Relaxed structures: FeBO3

A uniaxial stress strained FeBO3 along [0001]. Positive strain is tensile. The atoms and the rest of the lattice relaxed, so that the only stress is the imposed one.

FeBO3 (R-3c), -2% uniaxial strain along [0001], spin-polarized, relaxed in r2SCAN (VASP):
{"group": "R-3c", "cell": {"a": 4.644, "c": 14.158}, "sites": [["B", "6a", 0, 0, 0.25], ["Fe", "6b", 0, 0, 0], ["O", "18e", 0, 0.2971, 0.25]]}

FeBO3 (R-3c), -2% uniaxial strain along [0001], spin-polarized, relaxed in PBEsol (VASP):
{"group": "R-3c", "cell": {"a": 4.632, "c": 14.036}, "sites": [["B", "6a", 0, 0, 0.25], ["Fe", "6b", 0, 0, 0], ["O", "18e", 0, 0.2987, 0.25]]}

FeBO3 (R-3c), -1% uniaxial strain along [0001], spin-polarized, relaxed in r2SCAN (VASP):
{"group": "R-3c", "cell": {"a": 4.634, "c": 14.302}, "sites": [["B", "6a", 0, 0, 0.25], ["Fe", "6b", 0, 0, 0], ["O", "18e", 0, 0.2977, 0.25]]}

FeBO3 (R-3c), -1% uniaxial strain along [0001], spin-polarized, relaxed in PBEsol (VASP):
{"group": "R-3c", "cell": {"a": 4.622, "c": 14.179}, "sites": [["B", "6a", 0, 0, 0.25], ["Fe", "6b", 0, 0, 0], ["O", "18e", 0, 0.2993, 0.25]]}

FeBO3 (R-3c), +1% uniaxial strain along [0001], spin-polarized, relaxed in r2SCAN (VASP):
{"group": "R-3c", "cell": {"a": 4.615, "c": 14.591}, "sites": [["B", "6a", 0, 0, 0.25], ["Fe", "6b", 0, 0, 0], ["O", "18e", 0, 0.2989, 0.25]]}

FeBO3 (R-3c), +1% uniaxial strain along [0001], spin-polarized, relaxed in PBEsol (VASP):
{"group": "R-3c", "cell": {"a": 4.603, "c": 14.466}, "sites": [["B", "6a", 0, 0, 0.25], ["Fe", "6b", 0, 0, 0], ["O", "18e", 0, 0.3006, 0.75]]}

FeBO3 (R-3c), +2% uniaxial strain along [0001], spin-polarized, relaxed in r2SCAN (VASP):
{"group": "R-3c", "cell": {"a": 4.606, "c": 14.736}, "sites": [["B", "6a", 0, 0, 0.25], ["Fe", "6b", 0, 0, 0], ["O", "18e", 0, 0.2995, 0.25]]}

FeBO3 (R-3c), +2% uniaxial strain along [0001], spin-polarized, relaxed in PBEsol (VASP):
{"group": "R-3c", "cell": {"a": 4.594, "c": 14.609}, "sites": [["B", "6a", 0, 0, 0.25], ["Fe", "6b", 0, 0, 0], ["O", "18e", 0, 0.3011, 0.25]]}

FeBO3 (R-3c), +2% uniaxial strain along [0001], other dimensions held, spin-polarized, relaxed in r2SCAN (VASP):
{"group": "R-3c", "cell": {"a": 4.624, "c": 14.736}, "sites": [["B", "6a", 0, 0, 0.25], ["Fe", "6b", 0, 0, 0], ["O", "18e", 0, 0.2988, 0.75]]}

FeBO3 (R-3c), +2% uniaxial strain along [0001], other dimensions held, spin-polarized, relaxed in PBEsol (VASP):
{"group": "R-3c", "cell": {"a": 4.613, "c": 14.609}, "sites": [["B", "6a", 0, 0, 0.25], ["Fe", "6b", 0, 0, 0], ["O", "18e", 0, 0.3003, 0.75]]}
